Relaxed structures: TaSn3S4Se4

One point defect at a time was put into TaSn3S4Se4: S vacancy (next to 3 Sn); Se vacancy (next to 1 Sn and 2 Ta); Se vacancy (next to 3 Sn). The perfect cell has 24 atoms. Its lattice was held, and the atoms relaxed.

A neutral S vacancy (next to 3 Sn) in TaSn3S4Se4 (P2/m), 24-atom cell, relaxed in r2SCAN+D3(BJ):
23
Lattice="0 7.3892 0 -6.5006 -3.6946 -0.0522 0.0941 3.6946 12.0999" pbc="T T T"
Ta -3.323 1.847 0.091
S -1.304 1.847 1.388
S -1.302 5.542 1.365
Se -4.345 -0.025 1.542
Se -4.345 3.72 1.542
Se -2.19 3.76 4.411
Se -2.19 7.324 4.411
S -5.341 1.847 4.506
Sn -6.393 -0.113 5.892
Sn -6.393 3.808 5.892
Sn -3.218 1.847 5.989
Sn -2.906 5.542 6.257
S -1.15 1.847 7.519
S -0.77 5.542 7.464
Se -4.251 -0.038 7.62
Se -4.251 3.732 7.62
Se -2.181 3.719 10.546
Se -2.181 7.365 10.546
S -5.171 1.847 10.674
S -5.169 5.542 10.69
Ta -3.164 1.847 12.03
Sn 0.053 3.685 12.083
Sn 0.053 7.399 12.083

A neutral S vacancy (next to 3 Sn) in TaSn3S4Se4 (P2/m), 24-atom cell, relaxed in rVV10:
23
Lattice="0 7.5732 0 -6.6596 -3.7866 -0.0717 0.1344 3.7866 11.8908" pbc="T T T"
Ta -3.436 1.893 0.179
S -1.392 1.893 1.412
S -1.378 5.68 1.362
Se -4.435 -0.043 1.557
Se -4.435 3.829 1.557
Se -2.207 3.862 4.249
Se -2.207 7.498 4.249
S -5.452 1.893 4.342
Sn -6.544 -0.03 5.804
Sn -6.544 3.817 5.804
Sn -3.246 1.893 5.86
Sn -3.014 5.68 6.128
S -1.098 1.893 7.408
S -0.839 5.68 7.416
Se -4.337 -0.008 7.551
Se -4.337 3.795 7.551
Se -2.225 3.828 10.302
Se -2.225 7.532 10.302
S -5.197 1.893 10.408
S -5.198 5.68 10.443
Ta -3.158 1.893 11.734
Sn 0.102 3.765 11.844
Sn 0.102 7.595 11.844

A neutral Se vacancy (next to 1 Sn and 2 Ta) in TaSn3S4Se4 (P2/m), 24-atom cell, relaxed in r2SCAN+D3(BJ):
23
Lattice="0 7.3892 0 -6.5006 -3.6946 -0.0522 0.0941 3.6946 12.0999" pbc="T T T"
Sn -6.432 3.695 0
Sn -5.82 0 1.071
S -1.303 1.825 1.379
S -1.303 5.564 1.379
Se -4.129 3.695 1.467
Se -2.236 3.695 4.341
Se -2.28 7.389 4.339
S -5.487 1.851 4.462
S -5.487 5.538 4.462
Sn -3.345 1.847 5.946
Sn -0.089 3.695 5.95
Sn -3.345 5.542 5.946
Sn -0.098 7.389 5.946
S -1.181 1.849 7.38
S -1.181 5.54 7.38
Se -4.466 0 7.545
Se -4.449 3.695 7.538
Se -1.952 7.389 10.146
Se -2.092 3.695 10.627
S -5.077 2.052 11.028
S -5.077 5.337 11.028
Ta -2.892 5.878 11.819
Ta -2.892 8.9 11.819

A neutral Se vacancy (next to 1 Sn and 2 Ta) in TaSn3S4Se4 (P2/m), 24-atom cell, relaxed in rVV10:
23
Lattice="0 7.5732 0 -6.6596 -3.7866 -0.0717 0.1344 3.7866 11.8908" pbc="T T T"
Sn -6.531 3.787 -0.035
Sn -6.132 0 1.321
S -1.433 1.789 1.421
Se -4.105 3.787 1.386
S -1.433 5.784 1.421
Se -2.36 0 4.173
Se -2.272 3.787 4.182
S -5.603 1.887 4.264
S -5.603 5.686 4.264
Sn -3.415 1.889 5.831
Sn -0.077 3.787 5.824
Sn -3.415 5.684 5.831
Sn -0.094 7.573 5.789
S -1.178 1.888 7.272
S -1.178 5.685 7.272
Se -4.571 3.787 7.436
Se -4.601 0 7.463
Se -1.977 7.573 9.916
Se -2.039 3.787 10.28
S -5.08 2.22 10.927
S -5.08 5.354 10.927
Ta -2.881 5.945 11.567
Ta -2.881 9.201 11.567

A neutral Se vacancy (next to 3 Sn) in TaSn3S4Se4 (P2/m), 24-atom cell, relaxed in r2SCAN+D3(BJ):
23
Lattice="0 7.3892 0 -6.5006 -3.6946 -0.0522 0.0941 3.6946 12.0999" pbc="T T T"
Ta -3.256 -1.834 0.01
Ta -3.256 1.834 0.01
S -1.264 1.881 1.317
S -1.264 5.508 1.317
Se -4.358 0 1.485
Se -4.322 3.695 1.519
Se -1.867 7.389 4.36
Se -2.384 3.695 4.508
S -5.324 1.747 4.617
S -5.324 5.643 4.617
Sn -0.207 3.695 5.848
Sn -6.344 3.695 6.038
Sn -3.182 1.646 6.17
Sn -3.182 5.744 6.17
S -0.902 1.9 7.522
S -0.902 5.49 7.522
Se -4.254 3.695 7.691
Se -2.158 3.695 10.527
Se -2.212 7.389 10.476
S -5.133 1.815 10.625
S -5.133 5.574 10.625
Sn 0.072 7.389 11.92
Sn 0.089 3.695 12.045

A neutral Se vacancy (next to 3 Sn) in TaSn3S4Se4 (P2/m), 24-atom cell, relaxed in rVV10:
23
Lattice="0 7.5732 0 -6.6596 -3.7866 -0.0717 0.1344 3.7866 11.8908" pbc="T T T"
Ta -3.313 1.873 0.069
Ta -3.313 5.701 0.069
S -1.322 1.939 1.336
S -1.322 5.634 1.336
Se -4.472 0 1.497
Se -4.42 3.787 1.545
Se -2.376 3.787 4.34
Se -1.951 7.573 4.255
S -5.465 1.815 4.456
S -5.465 5.758 4.456
Sn -0.158 3.787 5.751
Sn -6.519 3.787 5.93
Sn -3.246 1.78 6.045
Sn -3.246 5.793 6.045
S -0.891 1.966 7.463
S -0.891 5.608 7.463
Se -4.389 3.787 7.646
Se -2.282 7.573 10.248
Se -2.211 3.787 10.314
S -5.144 1.841 10.363
S -5.144 5.732 10.363
Sn -6.521 3.787 11.518
Sn -6.51 0 11.709
